Relaxed structures: CuSe2

Films of CuSe2 with (001) faces were cut to different thicknesses. Each has the bulk's composition, and bare surfaces. The in-plane lattice was held at the bulk's, and all atoms relaxed.

CuSe2 (Pa-3), relaxed in LDA (CP2K):
{"group": "Pa-3", "cell": {"a": 6.022}, "sites": [["Cu", "4a", 0, 0, 0], ["Se", "8c", 0.1133, 0.6133, 0.8867]]}

The (001) surface of CuSe2 (Pa-3), 6.0 Å film, relaxed in PBEsol (Quantum ESPRESSO):
12
Lattice="6.0375 0 0 0 6.0375 0 0 0 17.3889" pbc="T T F"
Se 5.258 2.251 6.479
Se 3.799 5.27 6.479
Cu 5.886 0.048 7.432
Cu 3.17 3.067 7.432
Se 2.293 0.72 7.608
Se 0.726 3.738 7.608
Se 5.311 0.72 9.78
Se 3.745 3.738 9.78
Cu 2.867 0.048 9.957
Cu 0.151 3.067 9.957
Se 2.239 2.251 10.91
Se 0.78 5.27 10.91

The (001) surface of CuSe2 (Pa-3), 6.0 Å film, relaxed in LDA (CP2K):
12
Lattice="6.0228 0 0 0 6.0228 0 0 0 17.3889" pbc="T T F"
Se 5.241 2.244 6.488
Se 3.793 5.255 6.488
Cu 5.877 0.053 7.443
Cu 3.158 3.064 7.443
Se 2.287 0.715 7.621
Se 0.724 3.726 7.621
Se 5.299 0.715 9.768
Se 3.735 3.726 9.768
Cu 2.865 0.053 9.946
Cu 0.146 3.064 9.946
Se 2.23 2.244 10.901
Se 0.782 5.255 10.901

The (001) surface of CuSe2 (Pa-3), 9.1 Å film, relaxed in PBEsol (Quantum ESPRESSO):
18
Lattice="6.0375 0 0 0 6.0375 0 0 0 20.4128" pbc="T T F"
Se 5.293 2.244 6.441
Se 3.763 5.263 6.441
Cu 5.921 0.008 7.332
Cu 3.135 3.027 7.332
Se 2.319 0.658 7.668
Se 0.699 3.677 7.668
Se 5.312 0.719 9.605
Se 3.744 3.738 9.605
Cu 3.019 0 10.206
Cu 0 3.019 10.206
Se 2.294 2.3 10.808
Se 0.725 5.318 10.808
Se 5.338 2.36 12.745
Se 3.718 5.379 12.745
Cu 2.902 3.01 13.081
Cu 0.116 6.029 13.081
Se 2.274 0.774 13.971
Se 0.744 3.793 13.971

The (001) surface of CuSe2 (Pa-3), 9.1 Å film, relaxed in LDA (CP2K):
18
Lattice="6.0228 0 0 0 6.0228 0 0 0 20.4128" pbc="T T F"
Se 5.277 2.233 6.467
Se 3.758 5.245 6.467
Cu 5.911 0.007 7.353
Cu 3.123 3.019 7.353
Se 2.314 0.651 7.696
Se 0.698 3.662 7.696
Se 5.3 0.717 9.604
Se 3.735 3.728 9.604
Cu 3.011 0 10.206
Cu 0 3.011 10.206
Se 2.288 2.294 10.809
Se 0.723 5.306 10.809
Se 5.325 2.36 12.717
Se 3.709 5.372 12.717
Cu 2.9 3.004 13.059
Cu 0.112 6.015 13.059
Se 2.265 0.778 13.946
Se 0.746 3.79 13.946

The (001) surface of CuSe2 (Pa-3), 12.1 Å film, relaxed in PBEsol (Quantum ESPRESSO):
24
Lattice="6.0375 0 0 0 6.0375 0 0 0 23.4366" pbc="T T F"
Se 5.295 2.21 6.502
Se 3.761 5.229 6.502
Cu 3.122 2.986 7.357
Cu 5.934 6.005 7.357
Se 2.317 0.63 7.719
Se 0.702 3.648 7.719
Se 5.342 0.761 9.593
Se 3.715 3.779 9.593
Cu 2.989 0.074 10.17
Cu 0.03 3.093 10.17
Se 2.341 2.395 10.917
Se 0.678 5.414 10.917
Se 5.36 2.395 12.52
Se 3.697 5.414 12.52
Cu 6.008 0.074 13.267
Cu 3.049 3.093 13.267
Se 2.323 0.761 13.844
Se 0.696 3.779 13.844
Se 5.335 0.63 15.718
Se 3.721 3.648 15.718
Cu 0.103 2.986 16.079
Cu 2.915 6.005 16.079
Se 2.277 2.21 16.934
Se 0.742 5.229 16.934

The (001) surface of CuSe2 (Pa-3), 12.1 Å film, relaxed in LDA (CP2K):
24
Lattice="6.0228 0 0 0 6.0228 0 0 0 23.4366" pbc="T T F"
Se 5.276 2.203 6.527
Se 3.758 5.214 6.527
Cu 3.109 2.983 7.381
Cu 5.925 5.994 7.381
Se 2.309 0.629 7.741
Se 0.702 3.641 7.741
Se 5.326 0.761 9.601
Se 3.708 3.772 9.601
Cu 2.985 0.073 10.181
Cu 0.026 3.084 10.181
Se 2.331 2.385 10.923
Se 0.68 5.397 10.923
Se 5.342 2.385 12.514
Se 3.692 5.397 12.514
Cu 5.997 0.073 13.255
Cu 3.038 3.084 13.255
Se 2.315 0.761 13.836
Se 0.697 3.772 13.836
Se 5.321 0.629 15.696
Se 3.713 3.641 15.696
Cu 0.098 2.983 16.056
Cu 2.914 5.994 16.056
Se 2.265 2.203 16.91
Se 0.747 5.214 16.91
